Relaxed structures: GeSi9

In GeSi9, every Ge atom was replaced by C or Sn. Each began in the structure of GeSi9, and the atoms and the lattice relaxed within its symmetry.

SnSi9 (I-4), relaxed in LDA (CP2K):
{"group": "I-4", "cell": {"a": 8.671, "c": 5.49}, "sites": [["Si", "2b", 0, 0, 0.5], ["Si", "8g", 0.1, 0.8046, 0.2491], ["Si", "8g", 0.1066, 0.2884, 0.0206], ["Sn", "2d", 0, 0.5, 0.75]]}

SnSi9 (I-4), held on the lattice of GeSi9, relaxed in LDA (CP2K):
{"group": "I-4", "cell": {"a": 8.55, "c": 5.406}, "sites": [["Si", "2b", 0, 0, 0.5], ["Si", "8g", 0.1003, 0.805, 0.2493], ["Si", "8g", 0.1067, 0.2883, 0.0214], ["Sn", "2d", 0, 0.5, 0.75]]}
